Tetragonal Ba2SrV2O6 from first principles

The starting structure is that of Sr3Fe2O6 (I4/mmm), with Fe replaced by V, and the Sr on one of its sites replaced by Ba.

Method
VASP relaxed the atoms and the lattice in PBE+U, with PBE PAW potentials (O, V_pv, Sr_sv, Ba_sv_GW), a 520 eV cutoff, Gaussian smearing of 0.05 eV, U = 3.25 eV on V d and 6×6×1 k-points along the computed cell's own vectors. r2SCAN was run once at that geometry, with no U, from the same starting spins. The spins are collinear and spin–orbit coupling is left out, so no moment has an orbital part. An atom's moment is the part within a sphere round it, so the atoms' moments needn't add up to the cell's. In a test, such moments on V to Ni lay typically 0.2 to 0.4 μB from measured ordered moments. In a test, a search of spin orders like the one below ended with antiparallel spins for three in four known antiferromagnets, and with parallel ones for seven in eight ferromagnets.

Computing times, on virtual CPUs of a shared Intel Xeon server
Method | k-points | Work | Runs | Total CPU time
PBE+U (VASP) | 6×6×1 | 1 cell of 22 atoms, relaxed | 10 | 4 h
r2SCAN (VASP) | 6×6×1 | 1 cell of 22 atoms, fixed geometry | 1 | 44 min
A total includes any relaxation, mostly from another method's geometry, and further runs for band edges, spin states, other properties or references, whose cells and meshes can differ.

The PBE+U formation energy is against the pure elements, each relaxed by the same method but with no U on V. It includes the fitted corrections of Wang et al. (2021) that the Materials Project uses: −0.687 eV for each O and −1.700 eV for each V. In a test on known compounds, such values lay typically 0.05 eV per atom from measured enthalpies, and over 0.18 in one case of ten. It doesn't show whether the crystal is stable against other compounds.

Structure
The crystal is tetragonal (I4/mmm). Its 22-atom cell in fractional coordinates:
a, b, c = 4.013, 4.013, 21.079 Å; α, β, γ = 90°, 90°, 90°
O 0 0 0.1907
O 0.5 0.5 0.3093
O 0.5 0 0.0802
O 0 0.5 0.0802
O 0 0.5 0.4198
O 0.5 0 0.4198
O 0.5 0.5 0.6907
O 0 0 0.8093
O 0 0.5 0.5802
O 0.5 0 0.5802
O 0.5 0 0.9198
O 0 0.5 0.9198
V 0 0 0.0951
V 0.5 0.5 0.4049
V 0.5 0.5 0.5951
V 0 0 0.9049
Sr 0.5 0.5 0
Sr 0 0 0.5
Ba 0 0 0.3176
Ba 0.5 0.5 0.1824
Ba 0.5 0.5 0.8176
Ba 0 0 0.6824

Spin moments in μB, in the same order of atoms:
PBE+U: 0.02 −0.02 −0.02 −0.02 0.02 0.02 −0.02 0.02 0.02 0.02 −0.02 −0.02 1.87 −1.87 −1.87 1.87 0.00 0.00 0.00 0.00 0.00 0.00
r2SCAN: 0.02 −0.02 −0.05 −0.05 0.05 0.05 −0.02 0.02 0.05 0.05 −0.05 −0.05 1.83 −1.83 −1.83 1.83 0.01 −0.01 0.00 0.00 0.00 0.00

Results
Property | Method and value
Net spin moment of the 22-atom cell | PBE+U gives 0.00 μB, r2SCAN gives 0.00 μB
Formation energy | PBE+U gives −2.827 eV/atom
Volume | PBE+U gives 15.43 Å³ per atom

In PBE+U the state given has antiparallel spins that cancel, and a gap at the computed k-points. Its spins started with sizes of 3 μB on V. The cell was doubled to hold this order. The crystal was first relaxed from a start with parallel spins, and two other patterns of signs were then tried at that geometry. The lower lay 1 meV per atom of V below the first state, so it was relaxed in its turn and is the one given. The first had parallel spins, with a net moment of 8.00 μB for this cell. So small a difference leaves the true order open. The relaxation kept the symmetry of the atoms and their starting spins. Any distortions of under 0.02 Å were then averaged out.